Computed properties of WRu2Co (P4/mmm)

This crystal was modelled from TaRu2Co (P4/mmm; itself made from TaRu3 by substitution) by replacing Ta by W.

Method
Structure relaxed by PBEsol in the program VASP. Relaxed separately: the machine-learned potential MACE-MPA-0.

Computing times, on virtual CPUs of a shared server
Method | k-points | One run
PBEsol (VASP) | 10×10×10 | 62 s on 1 CPU
rSCAN (VASP) | 10×10×10 | 3.9 min on 1 CPU
MACE-MPA-0 | n/a | under 1 s on 1 CPU
One run is the wall time to compute the 4-atom cell from scratch, at fixed geometry with those k-points, plus any analysis of its bands, orbitals and charges, which differs between methods.

The properties listed below are for a state with no moment on Co. The plasma energy is the unscreened one, from the bands' slopes on the Fermi surface, which was sampled on a fine grid of its own, and not on the k-mesh. It is not the plasmon's energy, which is shifted by transitions between bands. Among metals that have been measured, Drude fits to optical data mostly come within 10% of such values for simple and noble metals. They are up to about 40% lower for transition metals and their compounds, and lower still for strongly correlated ones. The mean over directions is a root mean square. Spin-orbit coupling can matter with W: in tests on metals with 5d elements, it lowered the plasma energy by 5% typically and 17% at most. The product ρλ of resistivity and mean free path follows from the Fermi surface alone, which was sampled on a fine grid of its own, and not on the k-mesh. It assumes one mean free path λ for all electrons, and gives neither ρ nor λ by itself. The smaller it is, the less resistivity a thin film's or wire's surfaces add. As a guide to real films it is rough: among metals that have been measured, fits to resistivity against thickness match it for some, and are larger for most, at times tenfold. The mean over directions is a harmonic one. Spin-orbit coupling can matter with W: in tests on W and Pt, it raised ρλ by 10 to 25%.

Structure
data_WRu2Co
_symmetry_space_group_name_H-M 'P4/mmm'
_symmetry_Int_Tables_number 123
_cell_length_a 3.747
_cell_length_b 3.747
_cell_length_c 3.719
_cell_angle_alpha 90
_cell_angle_beta 90
_cell_angle_gamma 90
loop_
_atom_site_label
_atom_site_fract_x
_atom_site_fract_y
_atom_site_fract_z
Co1 0 0 0.5
Ru1 0 0.5 0
W1 0.5 0.5 0.5

Stability
At 0 K, PBEsol finds no imaginary vibration at the zone centre.

Properties
Method | Formation energy (eV/atom) | Volume per atom (Å³) | Drude plasma energy (mean over directions), in eV | Resistivity times mean free path, ρλ (mean over directions), in 10⁻¹⁶ Ω m²
PBEsol | −0.034 | 13.06 | 5.87 | 7.21
MACE-MPA-0 | −0.017 | 13.51 | n/a | n/a

It has no band gap in PBEsol, and the states at the Fermi level are mainly Ru d and Co d.